Crystal record: Zr2FeIn3 (P63/mmc)

This crystal was derived from Zr2FeAl3 (P63/mmc) by replacing Al by In.

How was it computed?
Our DFT code relaxed the cell in PBEsol, with our DFT code's soft PAW datasets, plane waves to 420 eV, Gaussian smearing of 0.1 eV. That geometry also served for LDA+SOC (VASP). A copy was also relaxed with the hybrid HSE06 (our DFT code).

Computing times, on virtual CPUs of a shared AMD EPYC server
Method | k-points | One run
PBEsol (our DFT code) | 7×7×4 | 93 s on 1 CPU
LDA+SOC (VASP) | 7×7×4 | not given
r2SCAN (our DFT code) | 7×7×4 | 1.8 min on 1 CPU
HSE06 (our DFT code) | 7×7×4 | 69 s on 16 CPUs
PBEsol+DMFT (w2dynamics) | 8×8×4 | not given
One run is the wall time to compute the 12-atom cell from scratch, at fixed geometry with those k-points, plus any analysis of its bands, orbitals and charges, which differs between methods. DMFT's k-points and times are for primitive cells, which can have fewer atoms, and one run covers its bands and all the iterations of its loop.

A machine-learned potential finds that this structure, once disturbed, distorts and gains at least 19 meV per atom. PBEsol: This metal's phonons change too much with the k-mesh or smearing to give. HSE06 tends to make a metal's bands too wide and its moments too large, so a GGA is often nearer to measurement. Bulk Zr2FeIn3 was computed with parallel spins. At its relaxed geometry under PBEsol, the lower of two antiparallel starts ends about 125 meV per magnetic atom lower, so the moment, gap and stability given are not the ground state's.

Where are the atoms?
The crystal is hexagonal (P63/mmc). Its primitive cell in extended XYZ format, in Å:
12
Lattice="5.617 0 0 -2.8085 4.8645 0 0 0 8.5752" pbc="T T T"
In 2.808 3.233 2.144
In 0 1.631 6.431
In -1.396 4.049 6.431
In 4.204 0.816 2.144
In 1.413 0.816 2.144
In 1.396 4.049 6.431
Fe 0 0 0
Fe 0 0 4.288
Zr 0 3.243 0.522
Zr 2.809 1.621 8.053
Zr 2.809 1.621 4.81
Zr 0 3.243 3.765

What does the calculation predict?
Property | Method and value
Formation energy (eV/atom) | PBEsol gives −0.108
Spin moment per atom (μB) | PBEsol gives 0.40, HSE06 gives 0.66, LDA+SOC gives 0.22
Volume per atom (Å³) | PBEsol gives 19.53
Bulk modulus (GPa) | PBEsol gives 106

It has no band gap in PBEsol, and the states at the Fermi level are mainly Zr d and Fe d. It has none in HSE06 either. SOGGA11 in the program VASP disagrees on the volume per atom, giving 21.39 Å³. Dynamical mean-field theory (PBEsol+DMFT in w2dynamics; U = 6.6 eV and J = 0.82 eV on Fe d) describes the paramagnet at 600 K. Such results depend on U and J. The paramagnet is a metal whose quasiparticles are damped, so its mass enhancement is rough. It has a mass enhancement of 2.3 and unscreened d moments of up to 1.8 μB.

What is known of its stability?
At 0 K, HSE06 finds a vibration that is very soft or unstable.